Tetragonal BaFe2Ta2O9 from first principles

The starting structure is that of SrBi2Ta2O9 (Aea2), with Bi replaced by Fe, and Sr replaced by Ba.

Method
VASP relaxed the atoms and the lattice in PBE+U, with PBE PAW potentials (O, Fe_pv, Ba_sv_GW, Ta_pv), a 520 eV cutoff, Gaussian smearing of 0.05 eV, U = 5.3 eV on Fe d and 4×4×4 k-points along the computed cell's own vectors. r2SCAN was run once at that geometry, with no U, from the same starting spins. The spins are collinear and spin–orbit coupling is left out, so no moment has an orbital part. An atom's moment is the part within a sphere round it, so the atoms' moments needn't add up to the cell's. In a test, such moments on V to Ni lay typically 0.2 to 0.4 μB from measured ordered moments. In a test, a search of spin orders like the one below ended with antiparallel spins for three in four known antiferromagnets, and with parallel ones for seven in eight ferromagnets.

Computing times, on virtual CPUs of a shared server
Method | k-points | Work | Runs | Total CPU time
PBE+U (VASP) | 4×4×4 | 1 cell of 28 atoms, relaxed | 6 | 6.5 h
r2SCAN (VASP) | 4×4×4 | 1 cell of 28 atoms, fixed geometry | 1 | 2.2 h
A total includes any relaxation, mostly from another method's geometry, and further runs for band edges, spin states, other properties or references, whose cells and meshes can differ.

The atoms moved far, or the cell changed much in shape, as it relaxed. So its bonds may not be those of the starting structure. The PBE+U formation energy is against the pure elements, each relaxed by the same method but with no U on Fe. It includes the fitted corrections of Wang et al. (2021) that the Materials Project uses: −0.687 eV for each O and −2.256 eV for each Fe. In a test on known compounds, such values lay typically 0.05 eV per atom from measured enthalpies, and over 0.18 in one case of ten. It doesn't show whether the crystal is stable against other compounds.

Results
Property | Method and value
Net spin moment of the 28-atom cell | PBE+U gives 0.00 μB, r2SCAN gives 0.00 μB
Formation energy | PBE+U gives −2.781 eV/atom
Volume | PBE+U gives 14.64 Å³ per atom

In PBE+U the state given has antiparallel spins that cancel, and a gap at the computed k-points. Its spins started with sizes of 5 μB on Fe. The crystal was first relaxed from a start with parallel spins, and two other patterns of signs were then tried at that geometry. The lower lay 81 meV per atom of Fe below the first state, so it was relaxed in its turn and is the one given. The first had parallel spins, with a net moment of 20.00 μB for this cell. An order that wasn't tried may lie lower. The relaxation kept the symmetry of the atoms and their starting spins. Any distortions of under 0.02 Å were then averaged out. The crystal started in the space group Aea2 and ended in I4/mmm. That change may belong to this one state at 0 K, and need not be seen in a sample.

Structure
The crystal is tetragonal (I4/mmm). Its 28-atom cell in extended XYZ format, in Å:
28
Lattice="-5.587 0 0 0 0 -5.587 0 -13.1281 -2.7935" pbc="T T T"
O -2.794 -4.097 -4.786
O -4.19 -6.564 -3.389
O -1.397 -6.564 -6.183
O 0 -4.097 -1.993
O 0 0 -1.993
O -2.794 0 -4.786
O -4.19 -11.13 -3.389
O -1.397 -1.998 -0.596
O -1.397 -11.13 -6.183
O -1.397 -6.564 -3.389
O -1.397 -11.13 -3.389
O -1.397 -1.998 -3.389
O -4.19 -1.998 -0.596
O -4.19 -11.13 -6.183
O 0 -9.031 -4.786
O -4.19 -1.998 -3.389
O -2.794 -9.031 -1.993
O -4.19 -6.564 -6.183
Fe 0 -7.223 -4.786
Fe 0 -5.905 -1.993
Fe -2.794 -5.905 -4.786
Fe -2.794 -7.223 -1.993
Ba 0 0 -4.786
Ba -2.794 0 -1.993
Ta -2.794 -10.94 -7.58
Ta -2.794 -2.188 -4.786
Ta 0 -10.94 -4.786
Ta 0 -2.188 -1.993

Spin moments in μB, in the same order of atoms:
PBE+U: 0.19 0.00 0.00 −0.19 0.00 0.00 0.00 0.00 0.00 0.00 0.00 0.00 0.00 0.00 0.19 0.00 −0.19 0.00 4.22 −4.22 4.22 −4.22 0.00 0.00 −0.02 0.02 0.02 −0.02
r2SCAN: 0.24 0.00 0.00 −0.24 0.00 0.00 0.00 0.00 0.00 0.00 0.00 0.00 0.00 0.00 0.24 0.00 −0.24 0.00 4.01 −4.01 4.01 −4.01 0.00 0.00 −0.03 0.03 0.03 −0.03